Relaxed structures: V4CP2

In V4CP2, every V atom was replaced by Ti or Mo. Each began in the structure of V4CP2, and the atoms and the lattice relaxed within its symmetry.

V4CP2 (P-62m), relaxed in PBE (GPAW):
{"group": "P-62m", "cell": {"a": 9.562, "c": 3.166}, "sites": [["C", "3f", 0, 0.6692, 0], ["P", "1a", 0, 0, 0], ["P", "2d", "1/3", "2/3", 0.5], ["P", "3g", 0, 0.2825, 0.5], ["V", "3g", 0, 0.5338, 0.5], ["V", "3g", 0, 0.8134, 0.5], ["V", "6j", 0.2084, 0.452, 0]]}

V4CP2 (P-62m), relaxed in PBEsol (CP2K):
{"group": "P-62m", "cell": {"a": 9.457, "c": 3.128}, "sites": [["C", "3f", 0, 0.6694, 0], ["P", "1a", 0, 0, 0], ["P", "2d", "1/3", "2/3", 0.5], ["P", "3g", 0, 0.2819, 0.5], ["V", "3g", 0, 0.5337, 0.5], ["V", "3g", 0, 0.8134, 0.5], ["V", "6j", 0.2079, 0.4519, 0]]}

Ti4CP2 (P-62m), relaxed in PBEsol (CP2K):
{"group": "P-62m", "cell": {"a": 9.993, "c": 3.247}, "sites": [["C", "3f", 0, 0.6739, 0], ["P", "1a", 0, 0, 0], ["P", "2d", "1/3", "2/3", 0.5], ["P", "3g", 0, 0.2829, 0.5], ["Ti", "3g", 0, 0.5334, 0.5], ["Ti", "3g", 0, 0.8156, 0.5], ["Ti", "6j", 0.2061, 0.4482, 0]]}

Mo4CP2 (P-62m), unstable to distortion according to a learned potential, relaxed in PBEsol (CP2K):
{"group": "P-62m", "cell": {"a": 9.979, "c": 3.18}, "sites": [["C", "3f", 0, 0.6597, 0], ["Mo", "3g", 0, 0.528, 0.5], ["Mo", "3g", 0, 0.8117, 0.5], ["Mo", "6j", 0.2166, 0.4577, 0], ["P", "1a", 0, 0, 0], ["P", "2d", "1/3", "2/3", 0.5], ["P", "3g", 0, 0.2841, 0.5]]}

Mo4CP2 (P-62m), held on the lattice of V4CP2, relaxed in PBE (GPAW):
{"group": "P-62m", "cell": {"a": 9.562, "c": 3.166}, "sites": [["C", "3f", 0, 0.661, 0], ["Mo", "3g", 0, 0.5286, 0.5], ["Mo", "3g", 0, 0.8143, 0.5], ["Mo", "6j", 0.2107, 0.4567, 0], ["P", "1a", 0, 0, 0], ["P", "2d", "1/3", "2/3", 0.5], ["P", "3g", 0, 0.2826, 0.5]]}

Mo4CP2 (P-62m), held on the lattice of V4CP2, relaxed in PBEsol (CP2K):
{"group": "P-62m", "cell": {"a": 9.457, "c": 3.128}, "sites": [["C", "3f", 0, 0.6615, 0], ["Mo", "3g", 0, 0.5281, 0.5], ["Mo", "3g", 0, 0.8145, 0.5], ["Mo", "6j", 0.2096, 0.4564, 0], ["P", "1a", 0, 0, 0], ["P", "2d", "1/3", "2/3", 0.5], ["P", "3g", 0, 0.2817, 0.5]]}
